Relaxed structures from a DFT study of Sn on Se's site in As2Se3 (P21/c)

They can include metastable forms and reference structures, such as a clean host or a free molecule. Learned potentials proposed many of the starting structures, and made any amorphous part.

A periodic cell (As24Se35Sn, charge -2), relaxed in HSE06:
60
Lattice="0 9.9959 0 0.1042 0 12.0943 12.9675 0 0.0064" pbc="T T T"
As 7.827 6.721 0.028
As 4.163 6.989 0.02
As 12.486 6.758 0.198
Se 8.525 8.779 1.022
Se 0.234 8.72 1.313
Se 1.957 2.099 1.446
Se 10.613 2.101 1.407
Se 6.303 2.098 1.453
Se 4.111 8.827 1.531
Se 10.802 5.979 1.769
Se 6.479 5.953 1.919
Se 1.995 5.589 1.959
As 10.17 8.11 2.666
As 5.946 8.067 2.923
As 1.607 7.643 2.994
As 9.245 3.13 3.132
As 4.888 3.084 3.171
As 0.633 3.198 3.166
Se 8.649 1.022 4.116
Se 4.341 0.969 4.188
Se 12.977 1.012 4.163
Se 8.924 7.185 4.486
Se 4.746 7.019 4.723
Se 12.923 7.02 4.739
Se 2.24 3.826 4.834
Se 10.791 3.889 4.793
Se 6.439 3.859 4.854
As 7.124 1.798 5.827
As 11.45 1.81 5.826
As 2.772 1.75 5.879
As 10.463 8.388 5.994
As 1.458 8.293 6.147
As 6.186 8.257 6.237
Se 2.217 6.29 7.191
Se 6.918 6.284 7.311
Sn 10.615 5.997 7.394
Se 4.17 2.925 7.506
Se 8.492 2.986 7.461
Se 12.878 2.957 7.464
Se 8.981 9.255 7.734
Se 4.527 9.1 7.799
Se 0.091 9.116 7.935
As 3.908 6.994 8.745
As 8.6 7.193 8.853
As 12.601 7.004 9.024
As 2.808 1.917 9.247
As 7.141 1.922 9.169
As 11.484 1.996 9.195
Se 6.516 4.013 10.172
Se 2.256 4.051 10.195
Se 10.873 4.104 10.199
Se 2.688 8.016 10.565
Se 11.221 7.998 10.72
Se 8.734 1.203 10.819
Se 6.188 7.755 10.834
Se 4.373 1.166 10.925
Se 13.005 1.243 10.911
As 5.007 3.241 11.909
As 0.722 3.308 11.914
As 9.328 3.254 11.878

A periodic cell (As24Se35Sn, charge +2), relaxed in DD-RSH-CAM:
60
Lattice="0 9.9959 0 0.1042 0 12.0943 12.9675 0 0.0064" pbc="T T T"
As 3.784 6.761 0.154
As 8.188 6.736 0.272
Se 0.045 8.842 1.111
Se 4.46 8.775 1.232
Se 8.852 8.74 1.37
Se 1.998 2.07 1.451
Se 6.243 2.092 1.495
Se 10.441 2.119 1.461
Se 11.029 5.927 1.777
Se 2.183 5.96 1.797
Se 6.625 5.895 1.913
As 1.628 8.068 2.774
As 6.004 7.984 2.9
As 10.564 7.99 2.918
As 9.007 3.08 3.143
As 0.628 3.067 3.174
As 4.857 3.135 3.207
Se 8.542 0.961 4.13
Se 4.283 1.013 4.173
Se 12.991 0.96 4.184
Se 4.621 6.967 4.612
Se 0.317 7.123 4.604
Se 10.805 3.799 4.7
Se 2.134 3.85 4.873
Se 6.429 3.83 4.908
Se 9.367 7.014 4.904
As 6.95 1.692 5.794
As 11.362 1.707 5.776
As 2.79 1.81 5.91
As 6.056 8.12 6.2
As 1.82 8.266 6.156
As 10.513 8.48 6.515
Sn 10.015 4.838 7.182
Se 2.314 6.222 7.263
Se 6.689 6.127 7.36
Se 8.477 2.552 7.529
Se 4.2 2.975 7.521
Se 12.469 3.095 7.495
Se 4.575 9.015 7.901
Se 0.405 9.23 7.888
Se 8.72 9.09 7.979
As 12.021 7.302 8.309
As 3.9 6.943 8.917
As 8.209 6.996 9.022
As 2.836 1.96 9.238
As 11.313 1.907 9.33
As 6.904 1.863 9.37
Se 2.236 4.052 10.235
Se 6.492 4.056 10.217
Se 10.725 4.032 10.273
Se 11.105 8.046 10.438
Se 2.542 7.975 10.632
Se 6.847 7.914 10.778
Se 4.404 1.21 10.926
Se 12.984 1.226 10.897
Se 8.53 1.152 10.989
As 0.711 3.262 11.931
As 9.114 3.252 11.941
As 4.976 3.291 11.962
As 12.565 6.813 12.077

A periodic cell (As24Se35Sn, charge +1, net moment 1 μB), relaxed in DD-RSH-CAM:
60
Lattice="0 9.9959 0 0.1042 0 12.0943 12.9675 0 0.0064" pbc="T T T"
As 8.156 6.74 0.146
As 3.825 6.783 0.131
As 12.483 6.704 0.223
Se 8.796 8.812 1.107
Se 0.111 8.785 1.207
Se 4.452 8.825 1.167
Se 1.895 2.014 1.501
Se 6.244 2.069 1.49
Se 10.478 2.13 1.539
Se 2.321 5.94 1.841
Se 6.59 5.96 1.823
Se 10.897 5.918 1.866
As 1.716 8.033 2.836
As 10.276 8.023 2.829
As 6.034 8.069 2.822
As 0.533 3.073 3.205
As 4.829 3.059 3.198
As 9.092 3.195 3.231
Se 4.266 0.96 4.214
Se 12.794 1.017 4.235
Se 8.624 1.076 4.219
Se 8.817 6.974 4.45
Se 4.637 7.073 4.536
Se 0.347 7.002 4.562
Se 2.094 3.818 4.871
Se 6.374 3.849 4.868
Se 10.749 3.966 4.891
As 2.743 1.778 5.911
As 7.047 1.816 5.901
As 11.293 1.876 5.918
As 10.302 8.014 6.05
As 1.676 8.199 6.203
As 6.01 8.264 6.153
Se 2.4 6.184 7.242
Se 6.625 6.204 7.179
Se 4.13 2.957 7.53
Se 8.418 2.991 7.546
Se 12.681 3.091 7.542
Sn 10.767 5.677 7.595
Se 8.931 8.998 7.758
Se 13.012 8.839 7.866
Se 4.515 9.08 7.874
As 8.19 6.977 8.799
As 3.942 6.993 8.908
As 12.831 6.784 9.076
As 2.762 1.947 9.256
As 7.042 1.966 9.267
As 11.336 2.007 9.286
Se 2.156 4.037 10.267
Se 6.474 4.064 10.257
Se 10.815 4.097 10.341
Se 11.232 7.764 10.604
Se 6.891 7.91 10.596
Se 2.564 8.008 10.622
Se 4.329 1.194 10.921
Se 8.653 1.2 10.901
Se 12.907 1.187 10.906
As 0.64 3.202 11.965
As 4.951 3.243 11.96
As 9.193 3.245 11.98

A periodic cell (As24Se35Sn), relaxed in DD-RSH-CAM:
60
Lattice="0 9.9959 0 0.1042 0 12.0943 12.9675 0 0.0064" pbc="T T T"
As 3.838 6.795 0.128
As 8.136 6.78 0.122
As 12.473 6.743 0.154
Se 8.779 8.834 1.115
Se 0.137 8.795 1.188
Se 4.469 8.825 1.183
Se 1.909 2.027 1.494
Se 6.227 2.076 1.489
Se 10.498 2.105 1.533
Se 2.324 5.945 1.83
Se 6.613 5.964 1.824
Se 10.897 5.958 1.823
As 1.708 8.029 2.837
As 6.055 8.061 2.833
As 10.295 8.056 2.821
As 0.528 3.062 3.204
As 4.822 3.062 3.204
As 9.143 3.181 3.237
Se 4.238 0.961 4.201
Se 12.843 0.984 4.228
Se 8.63 1.064 4.213
Se 8.891 7.044 4.484
Se 4.657 7.061 4.541
Se 0.341 7.017 4.573
Se 2.08 3.815 4.88
Se 6.371 3.82 4.882
Se 10.814 3.914 4.862
As 2.729 1.771 5.915
As 7.042 1.774 5.895
As 11.343 1.834 5.924
As 10.38 8.11 6.111
As 1.698 8.234 6.196
As 6.032 8.254 6.155
Se 2.424 6.205 7.218
Se 6.621 6.202 7.198
Se 4.12 2.946 7.536
Se 8.396 2.945 7.545
Se 12.745 3.022 7.547
Sn 10.614 5.726 7.524
Se 8.903 8.996 7.802
Se 0.152 8.946 7.879
Se 4.533 9.089 7.868
As 12.736 6.812 8.947
As 3.951 7.001 8.901
As 8.144 6.97 8.867
As 2.735 1.944 9.26
As 7.031 1.932 9.274
As 11.373 1.988 9.279
Se 6.456 4.04 10.247
Se 2.138 4.047 10.251
Se 10.825 4.074 10.338
Se 11.209 7.796 10.554
Se 2.583 8.014 10.62
Se 6.838 7.991 10.622
Se 4.282 1.189 10.943
Se 8.641 1.191 10.912
Se 12.932 1.183 10.922
As 0.639 3.215 11.964
As 4.934 3.243 11.954
As 9.23 3.239 11.972

A periodic cell (As24Se35Sn, charge -1, net moment 1 μB), relaxed in DD-RSH-CAM:
60
Lattice="0 9.9959 0 0.1042 0 12.0943 12.9675 0 0.0064" pbc="T T T"
As 8.221 6.739 0.139
As 3.978 6.75 0.083
As 12.432 6.733 0.192
Se 8.829 8.8 1.146
Se 0.231 8.75 1.193
Se 4.551 8.776 1.174
Se 10.523 2.039 1.428
Se 1.875 2.038 1.464
Se 6.202 2.07 1.456
Se 2.397 5.888 1.747
Se 6.689 5.919 1.84
Se 10.913 5.944 1.913
As 1.794 7.92 2.783
As 6.128 8.021 2.835
As 10.373 8.069 2.876
As 9.119 3.038 3.129
As 0.476 3.029 3.185
As 4.806 3.063 3.175
Se 12.81 0.928 4.168
Se 4.245 0.954 4.171
Se 8.533 0.951 4.156
Se 4.693 7.061 4.529
Se 9.001 7.158 4.616
Se 6.369 3.818 4.843
Se 10.658 3.809 4.798
Se 2.025 3.774 4.866
Se 12.747 6.736 5.175
As 2.707 1.727 5.877
As 7.029 1.772 5.867
As 11.299 1.751 5.866
As 6.075 8.277 6.127
As 1.426 8.133 6.211
As 10.353 8.418 6.244
Sn 11.065 5.952 7.208
Se 6.739 6.249 7.179
Se 2.378 6.2 7.28
Se 4.085 2.913 7.499
Se 12.761 2.881 7.479
Se 8.423 2.958 7.483
Se 4.551 9.105 7.806
Se 8.706 9.24 7.833
Se 0.293 9.072 8.092
As 4.011 7.007 8.836
As 8.28 7.112 8.812
As 12.761 6.948 9.111
As 2.72 1.925 9.245
As 7.045 1.948 9.212
As 11.375 1.923 9.225
Se 2.128 4.038 10.217
Se 10.803 4.044 10.204
Se 6.474 4.057 10.205
Se 6.895 7.904 10.638
Se 2.718 7.997 10.623
Se 11.144 7.848 10.659
Se 4.3 1.189 10.91
Se 8.61 1.189 10.876
Se 12.923 1.178 10.916
As 0.619 3.231 11.924
As 4.949 3.25 11.903
As 9.267 3.234 11.896

A periodic cell (As24Se35Sn, charge -2), relaxed in DD-RSH-CAM:
60
Lattice="0 9.9959 0 0.1042 0 12.0943 12.9675 0 0.0064" pbc="T T T"
As 7.828 6.724 0.024
As 4.163 6.99 0.022
As 12.488 6.76 0.2
Se 8.526 8.78 1.02
Se 0.234 8.721 1.315
Se 1.955 2.099 1.446
Se 10.612 2.099 1.406
Se 6.301 2.096 1.453
Se 4.108 8.826 1.534
Se 10.801 5.98 1.768
Se 6.478 5.955 1.915
Se 1.994 5.592 1.959
As 10.167 8.11 2.666
As 5.944 8.066 2.924
As 1.606 7.644 2.996
As 9.247 3.13 3.13
As 4.889 3.085 3.171
As 0.635 3.2 3.165
Se 8.649 1.024 4.115
Se 4.342 0.971 4.188
Se 12.977 1.015 4.164
Se 8.925 7.184 4.488
Se 4.749 7.015 4.724
Se 12.92 7.023 4.739
Se 2.241 3.828 4.833
Se 10.793 3.892 4.789
Se 6.44 3.861 4.853
As 7.123 1.8 5.824
As 11.449 1.812 5.825
As 2.772 1.752 5.878
As 10.463 8.389 5.994
As 1.458 8.292 6.148
As 6.185 8.255 6.238
Se 2.217 6.29 7.193
Se 6.913 6.284 7.315
Sn 10.619 5.985 7.396
Se 4.168 2.926 7.505
Se 8.49 2.985 7.46
Se 12.877 2.956 7.464
Se 8.981 9.25 7.737
Se 4.526 9.099 7.799
Se 0.091 9.115 7.935
As 3.906 6.995 8.748
As 8.595 7.191 8.856
As 12.61 7.005 9.029
As 2.809 1.915 9.246
As 7.142 1.92 9.168
As 11.485 1.995 9.195
Se 2.256 4.049 10.194
Se 6.515 4.009 10.172
Se 10.872 4.103 10.198
Se 2.689 8.019 10.568
Se 11.225 8 10.72
Se 8.736 1.201 10.817
Se 6.188 7.755 10.833
Se 4.373 1.165 10.924
Se 13.005 1.242 10.91
As 5.007 3.239 11.908
As 0.723 3.307 11.912
As 9.328 3.252 11.877
